Relaxed structures: SrBi2O6

In SrBi2O6, one Bi atom in 6 was replaced by Mg, V or Cu. All runs used one cell of 27 atoms, in which the atoms and the lattice relaxed.

SrBi2O6 (P-31m), relaxed in r2SCAN+rVV10:
{"group": "P-31m", "cell": {"a": 5.56, "c": 5.306}, "sites": [["Bi", "2d", "1/3", "2/3", 0.5], ["O", "6k", 0, 0.3706, 0.2806], ["Sr", "1a", 0, 0, 0]]}

Mg substituting for Bi in SrBi2O6 (P-31m), 1 in 6, spin-polarized, relaxed in HSE06:
{"group": "R32", "cell": {"a": 9.517, "c": 16.085}, "sites": [["Bi", "6c", 0, 0, 0.1742], ["Bi", "9e", 0, 0.3245, 0.5], ["Mg", "3b", 0, 0, 0.5], ["O", "18f", 0.0762, 0.2047, 0.9019], ["O", "18f", 0.0777, 0.2104, 0.2465], ["O", "18f", 0.0964, 0.8799, 0.5579], ["Sr", "9d", 0, 0.678, 0]]}

Mg substituting for Bi in SrBi2O6 (P-31m), 1 in 6, spin-polarized, relaxed in PBEsol:
{"group": "R32", "cell": {"a": 9.579, "c": 15.885}, "sites": [["Bi", "6c", 0, 0, 0.1751], ["Bi", "9e", 0, 0.3242, 0.5], ["Mg", "3b", 0, 0, 0.5], ["O", "18f", 0.0779, 0.205, 0.9036], ["O", "18f", 0.0787, 0.2111, 0.2495], ["O", "18f", 0.0972, 0.8816, 0.5601], ["Sr", "9d", 0, 0.6786, 0]]}

Mg substituting for Bi in SrBi2O6 (P-31m), 1 in 6, spin-polarized, relaxed in r2SCAN:
{"group": "R32", "cell": {"a": 9.567, "c": 16.01}, "sites": [["Bi", "6c", 0, 0, 0.3248], ["Bi", "9d", 0, 0.3239, 0], ["Mg", "3a", 0, 0, 0], ["O", "18f", 0.0765, 0.2045, 0.4026], ["O", "18f", 0.0787, 0.2113, 0.7483], ["O", "18f", 0.0967, 0.8817, 0.0595], ["Sr", "9e", 0, 0.6793, 0.5]]}

Mg substituting for Bi in SrBi2O6 (P-31m), 1 in 6, spin-polarized, relaxed in r2SCAN+rVV10:
{"group": "R32", "cell": {"a": 9.543, "c": 15.834}, "sites": [["Bi", "6c", 0, 0, 0.1764], ["Bi", "9e", 0, 0.3234, 0.5], ["Mg", "3b", 0, 0, 0.5], ["O", "18f", 0.0756, 0.2038, 0.9029], ["O", "18f", 0.078, 0.2115, 0.25], ["O", "18f", 0.0956, 0.8807, 0.5595], ["Sr", "9d", 0, 0.6806, 0]]}

V substituting for Bi in SrBi2O6 (P-31m), 1 in 6, relaxed in HSE06:
{"group": "R32", "cell": {"a": 9.45, "c": 16.159}, "sites": [["Bi", "6c", 0, 0, 0.3347], ["Bi", "9d", 0, 0.323, 0], ["O", "18f", 0.077, 0.1864, 0.0672], ["O", "18f", 0.0774, 0.2103, 0.4065], ["O", "18f", 0.0937, 0.2129, 0.7362], ["Sr", "9e", 0, 0.6673, 0.5], ["V", "3a", 0, 0, 0]]}

V substituting for Bi in SrBi2O6 (P-31m), 1 in 6, relaxed in PBEsol:
{"group": "R32", "cell": {"a": 9.498, "c": 16.007}, "sites": [["Bi", "6c", 0, 0, 0.3341], ["Bi", "9d", 0, 0.3225, 0], ["O", "18f", 0.0776, 0.2103, 0.4085], ["O", "18f", 0.0785, 0.1858, 0.0689], ["O", "18f", 0.0955, 0.2139, 0.7386], ["Sr", "9e", 0, 0.6694, 0.5], ["V", "3a", 0, 0, 0]]}

V substituting for Bi in SrBi2O6 (P-31m), 1 in 6, relaxed in r2SCAN:
{"group": "R32", "cell": {"a": 9.499, "c": 16.083}, "sites": [["Bi", "6c", 0, 0, 0.3341], ["Bi", "9d", 0, 0.3226, 0], ["O", "18f", 0.077, 0.21, 0.4075], ["O", "18f", 0.0782, 0.1865, 0.0683], ["O", "18f", 0.0946, 0.2135, 0.7378], ["Sr", "9e", 0, 0.6693, 0.5], ["V", "3a", 0, 0, 0]]}

V substituting for Bi in SrBi2O6 (P-31m), 1 in 6, relaxed in r2SCAN+rVV10:
{"group": "R32", "cell": {"a": 9.48, "c": 15.902}, "sites": [["Bi", "6c", 0, 0, 0.1663], ["Bi", "9e", 0, 0.3224, 0.5], ["O", "18f", 0.0765, 0.2097, 0.9082], ["O", "18f", 0.0785, 0.1866, 0.5691], ["O", "18f", 0.0946, 0.2137, 0.2387], ["Sr", "9d", 0, 0.6702, 0], ["V", "3b", 0, 0, 0.5]]}

Cu substituting for Bi in SrBi2O6 (P-31m), 1 in 6, relaxed in HSE06:
{"group": "R32", "cell": {"a": 9.4, "c": 16.226}, "sites": [["Bi", "6c", 0, 0, 0.3327], ["Bi", "9d", 0, 0.3186, 0], ["Cu", "3a", 0, 0, 0], ["O", "18f", 0.0709, 0.2084, 0.4064], ["O", "18f", 0.0862, 0.1878, 0.066], ["O", "18f", 0.093, 0.2134, 0.7378], ["Sr", "9e", 0, 0.6693, 0.5]]}

Cu substituting for Bi in SrBi2O6 (P-31m), 1 in 6, relaxed in PBEsol:
{"group": "R32", "cell": {"a": 9.444, "c": 16.06}, "sites": [["Bi", "6c", 0, 0, 0.3319], ["Bi", "9d", 0, 0.3176, 0], ["Cu", "3a", 0, 0, 0], ["O", "18f", 0.0704, 0.2082, 0.4086], ["O", "18f", 0.0878, 0.1874, 0.0677], ["O", "18f", 0.0938, 0.214, 0.7406], ["Sr", "9e", 0, 0.6712, 0.5]]}

Cu substituting for Bi in SrBi2O6 (P-31m), 1 in 6, relaxed in r2SCAN:
{"group": "R32", "cell": {"a": 9.442, "c": 16.15}, "sites": [["Bi", "6c", 0, 0, 0.1683], ["Bi", "9e", 0, 0.3175, 0.5], ["Cu", "3b", 0, 0, 0.5], ["O", "18f", 0.0697, 0.2078, 0.9075], ["O", "18f", 0.0875, 0.1875, 0.567], ["O", "18f", 0.0936, 0.214, 0.2397], ["Sr", "9d", 0, 0.6721, 0]]}

Cu substituting for Bi in SrBi2O6 (P-31m), 1 in 6, relaxed in r2SCAN+rVV10:
{"group": "R32", "cell": {"a": 9.42, "c": 15.973}, "sites": [["Bi", "6c", 0, 0, 0.169], ["Bi", "9e", 0, 0.3171, 0.5], ["Cu", "3b", 0, 0, 0.5], ["O", "18f", 0.0688, 0.2072, 0.9081], ["O", "18f", 0.088, 0.1874, 0.5676], ["O", "18f", 0.0937, 0.2144, 0.2408], ["Sr", "9d", 0, 0.6737, 0]]}
